Relaxed structures: Sn7Ge

Hydrostatic pressure was applied to Sn7Ge. The atoms and the lattice relaxed at each pressure.

Sn7Ge (Cm), relaxed in SOGGA (VASP):
{"group": "Cm", "cell": {"a": 16.773, "b": 4.518, "c": 7.82, "beta": 117.69}, "sites": [["Ge", "2a", 0.0308, 0.5, 0.8667], ["Sn", "2a", 0.0309, 0, 0.3617], ["Sn", "2a", 0.2112, 0.5, 0.0482], ["Sn", "2a", 0.2191, 0, 0.5491], ["Sn", "2a", 0.2777, 0, 0.9449], ["Sn", "2a", 0.2862, 0.5, 0.452], ["Sn", "2a", 0.4677, 0, 0.1233], ["Sn", "2a", 0.4765, 0.5, 0.6542]]}

Sn7Ge (Cm), relaxed in r2SCAN+SOC (our DFT code):
{"group": "Cm", "cell": {"a": 16.931, "b": 4.553, "c": 7.883, "beta": 117.66}, "sites": [["Ge", "2a", 0.469, 0, 0.1336], ["Sn", "2a", 0.0247, 0, 0.3473], ["Sn", "2a", 0.0316, 0.5, 0.8759], ["Sn", "2a", 0.2148, 0, 0.5489], ["Sn", "2a", 0.2216, 0.5, 0.0543], ["Sn", "2a", 0.2808, 0.5, 0.4499], ["Sn", "2a", 0.2887, 0, 0.9526], ["Sn", "2a", 0.4687, 0.5, 0.6376]]}

Sn7Ge (Cm), relaxed in HSE06 (our DFT code):
{"group": "Cm", "cell": {"a": 16.909, "b": 4.55, "c": 7.874, "beta": 117.67}, "sites": [["Ge", "2a", 0.4691, 0, 0.1337], ["Sn", "2a", 0.0249, 0, 0.3481], ["Sn", "2a", 0.0316, 0.5, 0.8754], ["Sn", "2a", 0.2151, 0, 0.5491], ["Sn", "2a", 0.2215, 0.5, 0.054], ["Sn", "2a", 0.2807, 0.5, 0.4496], ["Sn", "2a", 0.2886, 0, 0.9526], ["Sn", "2a", 0.4685, 0.5, 0.6375]]}

Sn7Ge (Cm), at 2 GPa, relaxed in r2SCAN (our DFT code):
{"group": "Cm", "cell": {"a": 16.724, "b": 4.49, "c": 7.779, "beta": 117.63}, "sites": [["Ge", "2a", 0.0309, 0.5, 0.8667], ["Sn", "2a", 0.0313, 0, 0.3623], ["Sn", "2a", 0.2109, 0.5, 0.0476], ["Sn", "2a", 0.2191, 0, 0.5495], ["Sn", "2a", 0.2781, 0, 0.9455], ["Sn", "2a", 0.2859, 0.5, 0.4517], ["Sn", "2a", 0.4678, 0, 0.1234], ["Sn", "2a", 0.4758, 0.5, 0.6533]]}

Sn7Ge (Cm), at 2 GPa, relaxed in PBEsol (our DFT code):
{"group": "Cm", "cell": {"a": 16.631, "b": 4.475, "c": 7.743, "beta": 117.63}, "sites": [["Ge", "2a", 0.4693, 0, 0.1332], ["Sn", "2a", 0.023, 0, 0.3455], ["Sn", "2a", 0.0329, 0.5, 0.8771], ["Sn", "2a", 0.213, 0, 0.5473], ["Sn", "2a", 0.2227, 0.5, 0.0553], ["Sn", "2a", 0.2808, 0.5, 0.4514], ["Sn", "2a", 0.2892, 0, 0.9516], ["Sn", "2a", 0.4689, 0.5, 0.6386]]}

Sn7Ge (Cm), at 2 GPa, relaxed in HSE06 (our DFT code):
{"group": "Cm", "cell": {"a": 16.694, "b": 4.489, "c": 7.77, "beta": 117.66}, "sites": [["Ge", "2a", 0.031, 0.5, 0.8665], ["Sn", "2a", 0.0312, 0, 0.3621], ["Sn", "2a", 0.2113, 0.5, 0.0479], ["Sn", "2a", 0.2191, 0, 0.5497], ["Sn", "2a", 0.2782, 0, 0.9457], ["Sn", "2a", 0.2857, 0.5, 0.4517], ["Sn", "2a", 0.4679, 0, 0.1237], ["Sn", "2a", 0.4756, 0.5, 0.6528]]}

Sn7Ge (Cm), at 4 GPa, relaxed in r2SCAN (our DFT code):
{"group": "Cm", "cell": {"a": 16.541, "b": 4.438, "c": 7.687, "beta": 117.59}, "sites": [["Ge", "2a", 0.0307, 0.5, 0.8669], ["Sn", "2a", 0.0314, 0, 0.3621], ["Sn", "2a", 0.2105, 0.5, 0.0477], ["Sn", "2a", 0.2192, 0, 0.549], ["Sn", "2a", 0.2777, 0, 0.9453], ["Sn", "2a", 0.2868, 0.5, 0.4521], ["Sn", "2a", 0.4672, 0, 0.123], ["Sn", "2a", 0.4764, 0.5, 0.654]]}

Sn7Ge (Cm), at 4 GPa, relaxed in PBEsol (our DFT code):
{"group": "Cm", "cell": {"a": 16.444, "b": 4.423, "c": 7.646, "beta": 117.56}, "sites": [["Ge", "2a", 0.0304, 0.5, 0.8678], ["Sn", "2a", 0.0312, 0, 0.3607], ["Sn", "2a", 0.2103, 0.5, 0.049], ["Sn", "2a", 0.2193, 0, 0.5471], ["Sn", "2a", 0.2762, 0, 0.9434], ["Sn", "2a", 0.2886, 0.5, 0.4538], ["Sn", "2a", 0.4658, 0, 0.1222], ["Sn", "2a", 0.4783, 0.5, 0.656]]}

Sn7Ge (Cm), at 4 GPa, relaxed in HSE06 (our DFT code):
{"group": "Cm", "cell": {"a": 16.513, "b": 4.437, "c": 7.68, "beta": 117.63}, "sites": [["Ge", "2a", 0.0309, 0.5, 0.8666], ["Sn", "2a", 0.0313, 0, 0.3618], ["Sn", "2a", 0.2109, 0.5, 0.0481], ["Sn", "2a", 0.2192, 0, 0.5492], ["Sn", "2a", 0.2778, 0, 0.9455], ["Sn", "2a", 0.2864, 0.5, 0.4522], ["Sn", "2a", 0.4673, 0, 0.1231], ["Sn", "2a", 0.4762, 0.5, 0.6534]]}

Sn7Ge (Cm), at 6 GPa, relaxed in r2SCAN (our DFT code):
{"group": "Cm", "cell": {"a": 16.384, "b": 4.393, "c": 7.608, "beta": 117.55}, "sites": [["Ge", "2a", 0.4694, 0, 0.1324], ["Sn", "2a", 0.0228, 0, 0.3449], ["Sn", "2a", 0.0335, 0.5, 0.8772], ["Sn", "2a", 0.2122, 0, 0.5476], ["Sn", "2a", 0.2228, 0.5, 0.0556], ["Sn", "2a", 0.2808, 0.5, 0.4521], ["Sn", "2a", 0.2899, 0, 0.9523], ["Sn", "2a", 0.4685, 0.5, 0.6379]]}

Sn7Ge (Cm), at 6 GPa, relaxed in PBEsol (our DFT code):
{"group": "Cm", "cell": {"a": 16.279, "b": 4.379, "c": 7.56, "beta": 117.48}, "sites": [["Ge", "2a", 0.03, 0.5, 0.8699], ["Sn", "2a", 0.0315, 0, 0.3595], ["Sn", "2a", 0.2096, 0.5, 0.0502], ["Sn", "2a", 0.2196, 0, 0.5442], ["Sn", "2a", 0.2741, 0, 0.9404], ["Sn", "2a", 0.2911, 0.5, 0.4557], ["Sn", "2a", 0.4635, 0, 0.1216], ["Sn", "2a", 0.4806, 0.5, 0.6585]]}

Sn7Ge (Cm), at 6 GPa, relaxed in SOGGA (VASP):
{"group": "Cm", "cell": {"a": 16.21, "b": 4.365, "c": 7.519, "beta": 117.39}, "sites": [["Ge", "2a", 0.4699, 0, 0.1254], ["Sn", "2a", 0.0156, 0, 0.3366], ["Sn", "2a", 0.04, 0.5, 0.8796], ["Sn", "2a", 0.2052, 0, 0.541], ["Sn", "2a", 0.2296, 0.5, 0.066], ["Sn", "2a", 0.2806, 0.5, 0.4616], ["Sn", "2a", 0.2903, 0, 0.9472], ["Sn", "2a", 0.4688, 0.5, 0.6428]]}

Sn7Ge (Cm), at 6 GPa, relaxed in r2SCAN+SOC (our DFT code):
{"group": "Cm", "cell": {"a": 16.375, "b": 4.392, "c": 7.604, "beta": 117.54}, "sites": [["Ge", "2a", 0.4694, 0, 0.1328], ["Sn", "2a", 0.0229, 0, 0.345], ["Sn", "2a", 0.0334, 0.5, 0.8772], ["Sn", "2a", 0.2123, 0, 0.5476], ["Sn", "2a", 0.2227, 0.5, 0.0552], ["Sn", "2a", 0.2808, 0.5, 0.4519], ["Sn", "2a", 0.2899, 0, 0.9523], ["Sn", "2a", 0.4686, 0.5, 0.638]]}

Sn7Ge (Cm), at 6 GPa, relaxed in HSE06 (our DFT code):
{"group": "Cm", "cell": {"a": 16.359, "b": 4.392, "c": 7.603, "beta": 117.6}, "sites": [["Ge", "2a", 0.4693, 0, 0.133], ["Sn", "2a", 0.0232, 0, 0.3458], ["Sn", "2a", 0.0332, 0.5, 0.8771], ["Sn", "2a", 0.2128, 0, 0.5475], ["Sn", "2a", 0.2226, 0.5, 0.055], ["Sn", "2a", 0.2808, 0.5, 0.4515], ["Sn", "2a", 0.2895, 0, 0.9519], ["Sn", "2a", 0.4686, 0.5, 0.6382]]}
